LiCuS (P42/mmc)

LiCuS was built from LiCuS (F-43m; itself made from Li2S by substitution) by rearranging the Li and Cu atoms into a pattern of space group P42/mmc.

Method
The geometry is from PBEsol (our DFT code, 420 eV cutoff) under symmetry constraints. Single-point runs followed with the hybrid HSE06+D4 (our DFT code) and PBEsol+U (VASP; U = 5.2 eV on Cu d). Values from the machine-learned potential PET-OMat-S follow a separate relaxation.

Computing times, on virtual CPUs of a shared Intel Xeon (Granite Rapids) server
Method | k-points | One run
PBEsol (our DFT code) | 7×7×5 | 14 s on 1 CPU
PBEsol+U (VASP) | 7×7×5 | not given
r2SCAN (our DFT code) | 7×7×5 | 15 s on 1 CPU
HSE06+D4 (our DFT code) | 4×4×3 | 76 s on 1 CPU
PET-OMat-S | n/a | under 1 s on 1 CPU
One run is the wall time to compute the 6-atom cell from scratch, at fixed geometry with those k-points, plus any analysis of its bands, orbitals and charges, which differs between methods.

The formation energy's elemental references include the S8 molecule.

Structure
The crystal is tetragonal (P42/mmc). Its primitive cell in fractional coordinates:
a, b, c = 3.94, 3.94, 5.372 Å; α, β, γ = 90°, 90°, 90°
Li 0.5 0 0.75
Li 0.5 0 0.25
Cu 0 0.5 0.25
Cu 0 0.5 0.75
S 0 0 0
S 0.5 0.5 0.5

Properties
Property | Method and value
Band gap (eV) | PBEsol gives 0.37, HSE06+D4 gives 1.82, PBEsol+U gives 1.08
Formation energy (eV/atom) | PBEsol gives −0.734, PET-OMat-S gives −0.719
Volume per atom (Å³) | PBEsol gives 13.90, PET-OMat-S gives 14.42
Bulk modulus (GPa) | PBEsol gives 76, PET-OMat-S gives 70
Harmonic-mean electron mass (m_e) | PBEsol gives 0.097, PBEsol+U gives 0.155
Harmonic-mean hole mass (m_e) | PBEsol gives 0.21, PBEsol+U gives 0.33
Shear modulus (GPa) | PBEsol gives 39, PET-OMat-S gives 33
Highest TO phonon at Γ (cm⁻¹) | PBEsol gives 485, PET-OMat-S gives 467

In PBEsol the gap is direct; the valence edge is mainly S p and Cu d; the conduction edge is mainly Cu s and S s.

Stability
At 0 K, PBEsol finds no imaginary vibration at the zone centre.